Relaxed structures: SrNiF6

In SrNiF6, every F atom was replaced by Cl or Br. Each began in the structure of SrNiF6, and the atoms and the lattice relaxed within its symmetry.

SrNiF6 (R-3m), relaxed in r2SCAN (our DFT code):
{"group": "R-3m", "cell": {"a": 7.105, "c": 6.626}, "sites": [["F", "18h", 0.1034, 0.5517, 0.3281], ["Ni", "3b", 0, 0, 0.5], ["Sr", "3a", 0, 0, 0]]}

SrNiF6 (R-3m), relaxed in vdW-DF2 (VASP):
{"group": "R-3m", "cell": {"a": 7.246, "c": 6.82}, "sites": [["F", "18h", 0.1007, 0.5503, 0.3302], ["Ni", "3b", 0, 0, 0.5], ["Sr", "3a", 0, 0, 0]]}

SrNiF6 (R-3m), relaxed in LDA (GPAW):
{"group": "R-3m", "cell": {"a": 6.938, "c": 6.484}, "sites": [["F", "18h", 0.0999, 0.5499, 0.3313], ["Ni", "3b", 0, 0, 0.5], ["Sr", "3a", 0, 0, 0]]}

SrNiF6 (R-3m), relaxed in SCAN (VASP):
{"group": "R-3m", "cell": {"a": 7.064, "c": 6.631}, "sites": [["F", "18h", 0.102, 0.551, 0.3284], ["Ni", "3b", 0, 0, 0.5], ["Sr", "3a", 0, 0, 0]]}

SrNiF6 (R-3m), relaxed in r2SCANh (our DFT code):
{"group": "R-3m", "cell": {"a": 7.083, "c": 6.619}, "sites": [["F", "18h", 0.1039, 0.552, 0.3271], ["Ni", "3b", 0, 0, 0.5], ["Sr", "3a", 0, 0, 0]]}

SrNiCl6 (R-3m), unstable to distortion according to a learned potential, relaxed in r2SCAN (our DFT code) (doubtful):
{"group": "R-3m", "cell": {"a": 9.574, "c": 7.365}, "sites": [["Cl", "18h", 0.1094, 0.2188, 0.6764], ["Ni", "3b", 0, 0, 0.5], ["Sr", "3a", 0, 0, 0]]}

SrNiCl6 (R-3m), unstable to distortion according to a learned potential, relaxed in PBEsol (our DFT code):
{"group": "R-3m", "cell": {"a": 9.428, "c": 7.228}, "sites": [["Cl", "18h", 0.1108, 0.2216, 0.6782], ["Ni", "3b", 0, 0, 0.5], ["Sr", "3a", 0, 0, 0]]}

SrNiCl6 (R-3m), unstable to distortion according to a learned potential, relaxed in vdW-DF2 (VASP):
{"group": "R-3m", "cell": {"a": 9.608, "c": 7.599}, "sites": [["Cl", "18h", 0.1087, 0.5544, 0.3445], ["Ni", "3b", 0, 0, 0.5], ["Sr", "3a", 0, 0, 0]]}

SrNiCl6 (R-3m), unstable to distortion according to a learned potential, relaxed in LDA (GPAW):
{"group": "R-3m", "cell": {"a": 8.947, "c": 7.268}, "sites": [["Cl", "18h", 0.1028, 0.5514, 0.343], ["Ni", "3b", 0, 0, 0.5], ["Sr", "3a", 0, 0, 0]]}

SrNiCl6 (R-3m), unstable to distortion according to a learned potential, relaxed in r2SCANh (our DFT code):
{"group": "R-3m", "cell": {"a": 9.635, "c": 7.339}, "sites": [["Cl", "18h", 0.1082, 0.2164, 0.6762], ["Ni", "3b", 0, 0, 0.5], ["Sr", "3a", 0, 0, 0]]}

SrNiCl6 (R-3m), unstable to distortion according to a learned potential, relaxed in HSE06 (our DFT code) (doubtful: it relaxed to a cell whose proportions differ from the given one's by over 8%):
{"group": "R-3m", "cell": {"a": 10.635, "c": 7.125}, "sites": [["Cl", "18h", 0.0985, 0.1971, 0.6798], ["Ni", "3b", 0, 0, 0.5], ["Sr", "3a", 0, 0, 0]]}

SrNiBr6 (R-3m), unstable to distortion according to a learned potential, relaxed in vdW-DF2 (VASP):
{"group": "R-3m", "cell": {"a": 10.838, "c": 7.739}, "sites": [["Br", "18h", 0.1094, 0.2189, 0.6857], ["Ni", "3b", 0, 0, 0.5], ["Sr", "3a", 0, 0, 0]]}

SrNiBr6 (R-3m), unstable to distortion according to a learned potential, relaxed in LDA (GPAW) (doubtful: it relaxed to a cell whose proportions differ from the given one's by over 8%):
{"group": "R-3m", "cell": {"a": 9.751, "c": 7.527}, "sites": [["Br", "18h", 0.1036, 0.5518, 0.3461], ["Ni", "3b", 0, 0, 0.5], ["Sr", "3a", 0, 0, 0]]}

SrNiBr6 (R-3m), unstable to distortion according to a learned potential, relaxed in SCAN (VASP):
{"group": "R-3m", "cell": {"a": 10.398, "c": 7.587}, "sites": [["Br", "18h", 0.1092, 0.2185, 0.6812], ["Ni", "3b", 0, 0, 0.5], ["Sr", "3a", 0, 0, 0]]}
